Relaxed structures: Ta2NbCN2

One point defect at a time was put into Ta2NbCN2: C vacancy (next to 6 Ta); N vacancy (next to 4 Nb and 2 Ta); Ta vacancy (site 3 of 4). The perfect cell has 36 atoms. Its lattice was held, and the atoms relaxed.

Ta2NbCN2 (Cm), relaxed in r2SCAN:
{"group": "Cm", "cell": {"a": 7.712, "b": 2.98, "c": 11.791, "beta": 102.83}, "sites": [["C", "2a", 0.2793, 0.5, 0.2201], ["C", "2a", 0.4455, 0, 0.5545], ["N", "2a", 0.1099, 0, 0.3904], ["N", "2a", 0.1117, 0, 0.8895], ["N", "2a", 0.2764, 0.5, 0.724], ["N", "2a", 0.4442, 0, 0.0548], ["Nb", "2a", 0.3331, 0.5, 0.9164], ["Nb", "2a", 0.4986, 0, 0.7504], ["Ta", "2a", 0, 0.5, 0.2492], ["Ta", "2a", 0.1648, 0, 0.5838], ["Ta", "2a", 0.1693, 0, 0.083], ["Ta", "2a", 0.3339, 0.5, 0.4173]]}

Ta2NbCN2 (Cm), relaxed in PBEsol:
{"group": "Cm", "cell": {"a": 7.673, "b": 2.963, "c": 11.728, "beta": 102.78}, "sites": [["C", "2a", 0.2789, 0.5, 0.2201], ["C", "2a", 0.4457, 0, 0.5551], ["N", "2a", 0.1099, 0, 0.3903], ["N", "2a", 0.1117, 0, 0.8891], ["N", "2a", 0.2769, 0.5, 0.7241], ["N", "2a", 0.4438, 0, 0.0545], ["Nb", "2a", 0.3331, 0.5, 0.9163], ["Nb", "2a", 0.499, 0, 0.7506], ["Ta", "2a", 0.1655, 0, 0.584], ["Ta", "2a", 0.1686, 0, 0.0827], ["Ta", "2a", 0.3338, 0.5, 0.4173], ["Ta", "2a", 0.4999, 0, 0.2493]]}

A neutral C vacancy (next to 6 Ta) in Ta2NbCN2 (Cm), 36-atom cell, relaxed in r2SCAN:
35
Lattice="3.856 -4.4701 -0.037 -3.856 -4.4701 0.037 2.5073 0 -11.5214" pbc="T T T"
Nb 3.597 -5.957 -10.574
Nb 3.597 -2.983 -10.574
Nb -0.258 -4.47 -10.542
N 5.237 -4.47 -10.277
N 1.377 -5.966 -10.244
N 1.377 -2.974 -10.244
Nb 1.9 -7.45 -8.648
Nb 1.898 -4.47 -8.643
Nb 1.9 -1.49 -8.648
N 3.542 -5.96 -8.359
N 3.542 -2.98 -8.359
N -0.313 -4.47 -8.323
Ta 0.188 -5.957 -6.715
Ta 4.038 -4.47 -6.749
Ta 0.188 -2.984 -6.715
C 1.811 -7.459 -6.396
C 1.807 -4.47 -6.394
C 1.811 -1.481 -6.396
Ta 2.311 -5.961 -4.817
Ta -1.544 -4.47 -4.818
Ta 2.311 -2.979 -4.817
N 0.111 -5.944 -4.474
N 3.979 -4.47 -4.523
N 0.111 -2.996 -4.474
Ta 0.58 -7.434 -2.868
Ta 0.654 -4.47 -2.876
Ta 0.58 -1.507 -2.868
C 2.252 -5.993 -2.552
C 2.252 -2.948 -2.552
Ta 2.77 -4.47 -0.979
Ta -1.075 -5.969 -0.918
Ta -1.075 -2.971 -0.918
N 0.576 -7.453 -0.647
N 0.577 -4.47 -0.636
N 0.576 -1.488 -0.647

A neutral C vacancy (next to 6 Ta) in Ta2NbCN2 (Cm), 36-atom cell, relaxed in PBEsol:
35
Lattice="3.8362 -4.4439 -0.0351 -3.8362 -4.4439 0.0351 2.4894 0 -11.4603" pbc="T T T"
Nb 3.573 -5.922 -10.516
Nb -0.262 -4.444 -10.486
Nb 3.573 -2.966 -10.516
N 1.364 -5.932 -10.188
N 5.205 -4.444 -10.218
N 1.364 -2.956 -10.188
Nb 1.884 -7.407 -8.604
Nb 1.882 -4.444 -8.6
Nb 1.884 -1.481 -8.604
N 3.516 -5.925 -8.315
N -0.319 -4.444 -8.281
N 3.516 -2.963 -8.315
Ta 0.18 -5.924 -6.681
Ta 4.01 -4.444 -6.714
Ta 0.18 -2.964 -6.681
C 1.801 -7.416 -6.368
C 1.795 -4.444 -6.365
C 1.801 -1.472 -6.368
Ta 2.3 -5.927 -4.791
Ta -1.537 -4.444 -4.786
Ta 2.3 -2.961 -4.791
N 0.111 -5.91 -4.45
N 3.957 -4.444 -4.495
N 0.111 -2.977 -4.45
Ta 0.584 -7.395 -2.854
Ta 0.646 -4.444 -2.861
Ta 0.584 -1.493 -2.854
C 2.242 -5.955 -2.538
C 2.242 -2.933 -2.538
Ta 2.758 -4.444 -0.97
Ta -1.068 -5.931 -0.913
Ta -1.068 -2.957 -0.913
N 0.572 -7.407 -0.64
N 0.575 -4.444 -0.633
N 0.572 -1.481 -0.64

A neutral N vacancy (next to 4 Nb and 2 Ta) in Ta2NbCN2 (Cm), 36-atom cell, relaxed in r2SCAN:
35
Lattice="3.856 -4.4701 -0.037 -3.856 -4.4701 0.037 2.5073 0 -11.5214" pbc="T T T"
Nb 3.577 -5.965 -10.571
Nb -0.284 -4.47 -10.551
Nb 3.577 -2.976 -10.571
N 5.214 -4.47 -10.277
N 1.355 -5.946 -10.232
N 1.355 -2.995 -10.232
Nb 1.868 -7.426 -8.653
Nb 1.868 -1.514 -8.653
Nb 1.908 -4.47 -8.649
N 3.532 -5.972 -8.353
N 3.532 -2.968 -8.353
Ta 4.051 -4.47 -6.761
Ta 0.217 -5.997 -6.687
Ta 0.217 -2.943 -6.687
C 1.826 -7.457 -6.399
C 1.8 -4.47 -6.397
C 1.826 -1.483 -6.399
Ta 2.34 -5.954 -4.825
Ta -1.516 -4.47 -4.791
Ta 2.34 -2.987 -4.825
N 0.144 -5.962 -4.488
N 3.996 -4.47 -4.525
N 0.144 -2.979 -4.488
Ta 0.627 -7.452 -2.873
Ta 0.627 -4.47 -2.865
Ta 0.627 -1.488 -2.873
C 2.253 -5.958 -2.55
C 2.253 -2.982 -2.55
C -1.601 -4.47 -2.518
Ta 2.75 -4.47 -0.978
Ta -1.103 -5.96 -0.944
Ta -1.103 -2.981 -0.944
N 0.565 -7.45 -0.638
N 0.562 -4.47 -0.633
N 0.565 -1.49 -0.638

A neutral N vacancy (next to 4 Nb and 2 Ta) in Ta2NbCN2 (Cm), 36-atom cell, relaxed in PBEsol:
35
Lattice="3.8362 -4.4439 -0.0351 -3.8362 -4.4439 0.0351 2.4894 0 -11.4603" pbc="T T T"
Nb 3.553 -5.93 -10.512
Nb -0.288 -4.444 -10.49
Nb 3.553 -2.958 -10.512
N 1.343 -5.911 -10.174
N 5.185 -4.444 -10.214
N 1.343 -2.976 -10.174
Nb 1.853 -7.384 -8.609
Nb 1.893 -4.444 -8.605
Nb 1.853 -1.503 -8.609
N 3.507 -5.937 -8.31
N 3.507 -2.951 -8.31
Ta 0.207 -5.956 -6.658
Ta 4.024 -4.444 -6.727
Ta 0.207 -2.932 -6.658
C 1.812 -7.411 -6.371
C 1.79 -4.444 -6.372
C 1.812 -1.477 -6.371
Ta 2.326 -5.919 -4.798
Ta -1.509 -4.444 -4.766
Ta 2.326 -2.969 -4.798
N 0.14 -5.927 -4.466
N 3.973 -4.444 -4.5
N 0.14 -2.961 -4.466
Ta 0.623 -7.408 -2.859
Ta 0.624 -4.444 -2.852
Ta 0.623 -1.48 -2.859
C 2.244 -5.923 -2.536
C -1.591 -4.444 -2.505
C 2.244 -2.965 -2.536
Ta 2.74 -4.444 -0.967
Ta -1.094 -5.925 -0.936
Ta -1.094 -2.963 -0.936
N 0.564 -7.407 -0.632
N 0.561 -4.444 -0.626
N 0.564 -1.481 -0.632

A neutral Ta vacancy (site 3 of 4) in Ta2NbCN2 (Cm), 36-atom cell, relaxed in r2SCAN:
35
Lattice="3.856 -4.4701 -0.037 -3.856 -4.4701 0.037 2.5073 0 -11.5214" pbc="T T T"
Nb 3.584 -5.957 -10.571
Nb 3.584 -2.983 -10.571
Nb -0.271 -4.47 -10.535
N 5.219 -4.47 -10.297
N 1.374 -5.954 -10.232
N 1.374 -2.986 -10.232
Nb 1.903 -7.45 -8.645
Nb 1.919 -4.47 -8.627
Nb 1.903 -1.491 -8.645
N 3.566 -5.946 -8.338
N -0.299 -4.47 -8.308
N 3.566 -2.995 -8.338
Ta 0.17 -5.979 -6.664
Ta 4.136 -4.47 -6.666
Ta 0.17 -2.961 -6.664
C 1.825 -7.346 -6.503
C 1.825 -1.594 -6.503
C 1.809 -4.47 -6.351
Ta 2.37 -6.002 -4.851
Ta 2.37 -2.938 -4.851
N 0.257 -6.114 -4.488
N 3.84 -4.47 -4.474
N 0.257 -2.826 -4.488
Ta 0.518 -4.47 -2.951
Ta 0.606 -7.503 -2.863
Ta 0.606 -1.437 -2.863
C 2.21 -5.961 -2.572
C 2.21 -2.979 -2.572
C -1.66 -4.47 -2.406
Ta 2.723 -4.47 -1.008
Ta -1.109 -5.964 -0.949
Ta -1.109 -2.976 -0.949
N 0.55 -4.47 -0.673
N 0.561 -7.448 -0.634
N 0.561 -1.492 -0.634

A neutral Ta vacancy (site 3 of 4) in Ta2NbCN2 (Cm), 36-atom cell, relaxed in PBEsol:
35
Lattice="3.8362 -4.4439 -0.0351 -3.8362 -4.4439 0.0351 2.4894 0 -11.4603" pbc="T T T"
Nb 3.56 -5.922 -10.512
Nb -0.276 -4.444 -10.479
Nb 3.56 -2.966 -10.512
N 1.36 -5.919 -10.175
N 5.186 -4.444 -10.237
N 1.36 -2.969 -10.175
Nb 1.885 -7.406 -8.602
Nb 1.901 -4.444 -8.58
Nb 1.885 -1.482 -8.602
N 3.538 -5.912 -8.294
N -0.306 -4.444 -8.271
N 3.538 -2.976 -8.294
Ta 0.16 -5.937 -6.631
Ta 4.104 -4.444 -6.635
Ta 0.16 -2.951 -6.631
C 1.812 -7.302 -6.468
C 1.812 -1.586 -6.468
C 1.805 -4.444 -6.329
Ta 2.351 -5.967 -4.818
Ta 2.351 -2.921 -4.818
N 0.245 -6.073 -4.466
N 0.245 -2.815 -4.466
N 3.826 -4.444 -4.449
Ta 0.609 -7.458 -2.855
Ta 0.522 -4.444 -2.945
Ta 0.609 -1.43 -2.855
C 2.204 -5.924 -2.555
C 2.204 -2.963 -2.555
C -1.649 -4.444 -2.394
Ta 2.714 -4.444 -0.997
Ta -1.098 -5.929 -0.94
Ta -1.098 -2.959 -0.94
N 0.55 -4.444 -0.665
N 0.562 -7.405 -0.627
N 0.562 -1.483 -0.627
